Relaxed structures: VMn4Mo5

In VMn4Mo5, every V atom was replaced by Ti, Nb or Ta. Each began in the structure of VMn4Mo5, and the atoms and the lattice relaxed within its symmetry.

VMn4Mo5 (P4/mmm), relaxed in r2SCAN (doubtful: a missing or small moment may come from starting with too little spin, or none):
{"group": "P4/mmm", "cell": {"a": 2.993, "c": 14.899}, "sites": [["Mn", "2g", 0, 0, 0.2036], ["Mn", "2g", 0, 0, 0.4015], ["Mo", "1d", 0.5, 0.5, 0.5], ["Mo", "2h", 0.5, 0.5, 0.1024], ["Mo", "2h", 0.5, 0.5, 0.3027], ["V", "1a", 0, 0, 0]]}

VMn4Mo5 (P4/mmm), relaxed in PBEsol:
{"group": "P4/mmm", "cell": {"a": 2.976, "c": 14.794}, "sites": [["Mn", "2g", 0, 0, 0.2037], ["Mn", "2g", 0, 0, 0.4017], ["Mo", "1d", 0.5, 0.5, 0.5], ["Mo", "2h", 0.5, 0.5, 0.1021], ["Mo", "2h", 0.5, 0.5, 0.3025], ["V", "1a", 0, 0, 0]]}

VMn4Mo5 (P4/mmm), relaxed in HSE06:
{"group": "P4/mmm", "cell": {"a": 2.984, "c": 14.851}, "sites": [["Mn", "2g", 0, 0, 0.2034], ["Mn", "2g", 0, 0, 0.4017], ["Mo", "1d", 0.5, 0.5, 0.5], ["Mo", "2h", 0.5, 0.5, 0.1025], ["Mo", "2h", 0.5, 0.5, 0.3027], ["V", "1a", 0, 0, 0]]}

TiMn4Mo5 (P4/mmm), spin-polarized, relaxed in PBEsol:
{"group": "P4/mmm", "cell": {"a": 2.988, "c": 15.031}, "sites": [["Mn", "2g", 0, 0, 0.2061], ["Mn", "2g", 0, 0, 0.3997], ["Mo", "1d", 0.5, 0.5, 0.5], ["Mo", "2h", 0.5, 0.5, 0.1102], ["Mo", "2h", 0.5, 0.5, 0.307], ["Ti", "1a", 0, 0, 0]]}

NbMn4Mo5 (P4/mmm), spin-polarized, unstable to distortion according to a learned potential, relaxed in PBEsol:
{"group": "P4/mmm", "cell": {"a": 3.052, "c": 14.744}, "sites": [["Mn", "2g", 0, 0, 0.2098], ["Mn", "2g", 0, 0, 0.4036], ["Mo", "1d", 0.5, 0.5, 0.5], ["Mo", "2h", 0.5, 0.5, 0.112], ["Mo", "2h", 0.5, 0.5, 0.3083], ["Nb", "1a", 0, 0, 0]]}

TaMn4Mo5 (P4/mmm), spin-polarized, unstable to distortion according to a learned potential, relaxed in PBEsol:
{"group": "P4/mmm", "cell": {"a": 3.052, "c": 14.761}, "sites": [["Mn", "2g", 0, 0, 0.21], ["Mn", "2g", 0, 0, 0.4038], ["Mo", "1d", 0.5, 0.5, 0.5], ["Mo", "2h", 0.5, 0.5, 0.1126], ["Mo", "2h", 0.5, 0.5, 0.3087], ["Ta", "1a", 0, 0, 0]]}
